Sc2CO5 (Imm2)

Sc2CO5 was modelled from Bi2CO5 (Imm2) by replacing Bi by Sb, then replacing Sb by Sc.

How was it computed?
The geometry is from PBE+D3(BJ) (VASP, 520 eV cutoff) under symmetry constraints. Single-point runs followed with r2SCAN (VASP). Values from the machine-learned potential SevenNet-l3i5+D3(BJ) follow a separate relaxation.

Computing times, on virtual CPUs of a shared server
Method | k-points | One run
PBE+D3(BJ) (VASP) | 10×10×10 | 4.5 min on 1 CPU
r2SCAN (VASP) | 10×10×10 | 2.4 min on 6 CPUs
SevenNet-l3i5+D3(BJ) | n/a | under 1 s on 1 CPU
One run is the wall time to compute the 8-atom cell from scratch, at fixed geometry with those k-points, plus any analysis of its bands, orbitals and charges, which differs between methods.

A machine-learned potential finds that this structure, once disturbed, distorts and gains at least 277 meV per atom. The formation energy's elemental references include diamond-cubic C. In PBE+D3(BJ), the conduction edge lies off the points of symmetry and was only roughly located, which at times puts the electron mass 10% or more off.

What does the calculation predict?
Property | PBE+D3(BJ) | SevenNet-l3i5+D3(BJ) | r2SCAN
Band gap (eV) | 2.17 | n/a | 2.68
Formation energy (eV/atom) | −2.497 | −2.489 | n/a
Volume per atom (Å³) | 11.60 | 11.59 | n/a
Harmonic-mean electron mass (m_e) | 1.795 | n/a | n/a

In PBE+D3(BJ) the gap is direct; the valence edge is mainly O p; the conduction edge is mainly Sc d.

What is known of its stability?
At 0 K, SevenNet-l3i5+D3(BJ) finds it unstable, with imaginary vibration at the zone centre (down to 260i cm⁻¹).

Where are the atoms?
Orthorhombic, Imm2 (No. 44), with a = 3.226 Å, b = 4.360 Å, c = 13.192 Å
C 2b (0, 1/2, 0.3345)
O 2b (0, 1/2, 0.4317), 4d (0, 0.249, 0.2839), 2a (0, 0, 0.0933), 2a (0, 0, 0.6228)
Sc 2b (1/2, 0, 0.1911), 2b (0, 1/2, 0.0410)

C has 3 O at 1.28 Å.